Triclinic C16H10CdN4O2 from first principles

This crystal was built from C16H10HgN4O2 (P-1) by replacing Hg by Cd.

We optimised the atoms and lattice with plane-wave rVV10 in our DFT code, keeping the symmetry. For comparison we relaxed it with the hybrid HSE06+D3(BJ) (our DFT code).

Computing times, on virtual CPUs of a shared AMD EPYC server
Method | k-points | One run
rVV10 (our DFT code) | 5×3×2 | 50 s on 1 CPU
r2SCAN+D3(BJ) (our DFT code) | 5×3×2 | 43 s on 1 CPU
TASK (VASP) | 5×3×2 | not given
HSE12s (our DFT code) | 4×2×2 | 2 min on 2 CPUs
HSE06+D3(BJ) (our DFT code) | 4×2×2 | 2.3 min on 1 CPU
One run is the wall time to compute the 33-atom cell from scratch, at fixed geometry with those k-points, plus any analysis of its bands, orbitals and charges, which differs between methods. Semilocal runs correct the energies, forces and stresses of HSE12s (our DFT code) and HSE06+D3(BJ) (our DFT code) for a coarse k-mesh, and a single run's time leaves them out.

The cell's proportions changed by 53% as it relaxed. The formation energy's elemental references include diamond-cubic C. HSE06+D3(BJ) (our DFT code): In tests on layered crystals, this functional made a layer's own lattice about 1% too small, and put the layers about 3% too close. The HSE06+D3(BJ) k-mesh is coarse, which can put its gap about 0.05 eV off.

Triclinic, P-1 (No. 2), with a = 3.840 Å, b = 8.601 Å, c = 10.625 Å, α = 102.1°, β = 100.3°, γ = 95.9°
H 2i (0.085, 0.919, 0.1022), 2i (0.562, 0.384, 0.0125), 2i (0.012, 0.625, 0.1401), 2i (0.339, 0.629, 0.3625), 2i (0.238, 0.392, 0.4622)
C 2i (0.487, 0.013, 0.2862), 2i (0.299, 0.017, 0.1562), 2i (0.636, 0.259, 0.1674), 2i (0.710, 0.390, 0.1112), 2i (0.042, 0.478, 0.8183), 2i (0.147, 0.523, 0.3091), 2i (0.092, 0.393, 0.3643), 2i (0.833, 0.259, 0.2954)
N 2i (0.759, 0.131, 0.3495), 2i (0.374, 0.134, 0.0991)
O 2i (0.590, 0.100, 0.6545)
Cd 1b (0, 0, 1/2)

Property | Method and value
Band gap (eV) | rVV10 gives 2.35, HSE06+D3(BJ) gives 3.45
Formation energy (eV/atom) | rVV10 gives −0.162, HSE06+D3(BJ) gives −0.088
Volume per atom (Å³) | rVV10 gives 10.12, HSE06+D3(BJ) gives 10.14
Bulk modulus (GPa) | rVV10 gives 19

In rVV10 the gap is nearly direct; the valence edge is mainly C p; the conduction edge is mainly C p and N p.

At 0 K, rVV10 finds no imaginary vibration at the zone centre, though r2SCAN+D3(BJ) in our DFT code finds a vibration that is very soft or unstable.